Relaxed structures: BaLaPd2Sb2

Films of BaLaPd2Sb2 with (11-20) faces were cut to different thicknesses. Each has the bulk's composition, and bare surfaces. Indices refer to the conventional cell of the ordered crystal (P-3m1). The in-plane lattice was held at the bulk's, and all atoms relaxed.

The (11-20) surface of BaLaPd2Sb2 (P-3m1), 4.6 Å film, relaxed in r2SCAN:
12
Lattice="9.1173 0 0 0 7.9786 0 0 0 15.2806" pbc="T T F"
Sb 2.447 1.25 6.151
Sb 6.67 6.728 6.151
Ba 0 3.989 6.664
Pd 6.597 1.274 6.948
La 4.559 3.989 6.867
Pd 2.521 6.705 6.948
Pd 2.521 2.716 8.333
Pd 6.597 5.263 8.333
La 4.559 0 8.413
Ba 0 0 8.616
Sb 6.67 2.739 9.13
Sb 2.447 5.24 9.13

The (11-20) surface of BaLaPd2Sb2 (P-3m1), 4.6 Å film, relaxed in PBEsol:
12
Lattice="8.9439 0 0 0 7.9003 0 0 0 15.2806" pbc="T T F"
Sb 2.442 1.195 6.139
Sb 6.502 6.705 6.139
Ba 0 3.95 6.724
La 4.472 3.95 6.821
Pd 6.444 1.303 6.959
Pd 2.5 6.598 6.959
Pd 2.5 2.647 8.322
Pd 6.444 5.253 8.322
La 4.472 0 8.46
Ba 0 0 8.556
Sb 6.502 2.755 9.142
Sb 2.442 5.146 9.142

The (11-20) surface of BaLaPd2Sb2 (P-3m1), 6.8 Å film, relaxed in r2SCAN:
18
Lattice="9.1173 0 0 0 7.9786 0 0 0 17.5612" pbc="T T F"
Sb 2.587 1.457 6.305
Sb 6.53 6.521 6.305
Ba 0 3.989 6.37
Pd 6.337 1.177 6.804
La 4.559 3.989 6.751
Pd 2.78 6.802 6.804
Ba 0 0 8.781
La 4.559 0 8.781
Pd 2.535 2.517 8.781
Sb 6.926 2.803 8.781
Sb 2.192 5.176 8.781
Pd 6.582 5.461 8.781
Pd 6.337 1.177 10.757
La 4.559 3.989 10.81
Pd 2.78 6.802 10.757
Ba 0 3.989 11.191
Sb 2.587 1.457 11.256
Sb 6.53 6.521 11.256

The (11-20) surface of BaLaPd2Sb2 (P-3m1), 6.8 Å film, relaxed in PBEsol:
18
Lattice="8.9439 0 0 0 7.9003 0 0 0 17.5612" pbc="T T F"
Sb 2.658 1.394 6.301
Sb 6.286 6.506 6.301
Ba 0 3.95 6.446
Pd 6.023 1.215 6.773
La 4.472 3.95 6.755
Pd 2.921 6.685 6.773
Ba 0 0 8.781
La 4.472 0 8.781
Pd 2.442 2.477 8.781
Sb 6.788 2.763 8.781
Sb 2.156 5.137 8.781
Pd 6.502 5.423 8.781
Pd 6.023 1.215 10.788
La 4.472 3.95 10.807
Pd 2.921 6.685 10.788
Ba 0 3.95 11.116
Sb 2.658 1.394 11.26
Sb 6.286 6.506 11.26

The (11-20) surface of BaLaPd2Sb2 (P-3m1), 9.1 Å film, relaxed in r2SCAN:
24
Lattice="9.1173 0 0 0 7.9786 0 0 0 19.8418" pbc="T T F"
Sb 2.649 1.414 6.441
Sb 6.468 6.564 6.441
Ba 0 3.989 6.494
Pd 5.445 1.096 6.694
La 4.559 3.989 6.677
Pd 3.672 6.883 6.694
Ba 0 0 8.587
Sb 6.83 2.575 8.625
Sb 2.288 5.404 8.625
Pd 2.448 2.687 8.82
Pd 6.669 5.291 8.82
La 4.559 0 9.141
La 4.559 3.989 10.701
Pd 6.669 1.302 11.022
Pd 2.448 6.677 11.022
Sb 2.288 1.414 11.216
Sb 6.83 6.564 11.216
Ba 0 3.989 11.255
Pd 3.672 2.894 13.147
Pd 5.445 5.085 13.147
La 4.559 0 13.164
Ba 0 0 13.348
Sb 6.468 2.575 13.401
Sb 2.649 5.404 13.401

The (11-20) surface of BaLaPd2Sb2 (P-3m1), 9.1 Å film, relaxed in PBEsol:
24
Lattice="8.9439 0 0 0 7.9003 0 0 0 19.8418" pbc="T T F"
Sb 2.591 1.385 6.473
Ba 0 3.95 6.545
Sb 6.353 6.516 6.473
Pd 5.347 1.095 6.738
La 4.472 3.95 6.709
Pd 3.597 6.806 6.738
Ba 0 0 8.608
Sb 6.716 2.54 8.648
Sb 2.228 5.36 8.648
Pd 2.398 2.673 8.816
Pd 6.546 5.227 8.816
La 4.472 0 9.177
La 4.472 3.95 10.665
Pd 6.546 1.277 11.025
Pd 2.398 6.623 11.025
Sb 2.228 1.41 11.193
Ba 0 3.95 11.234
Sb 6.716 6.49 11.193
La 4.472 0 13.133
Pd 3.597 2.855 13.104
Pd 5.347 5.045 13.104
Ba 0 0 13.297
Sb 6.353 2.565 13.369
Sb 2.591 5.335 13.369
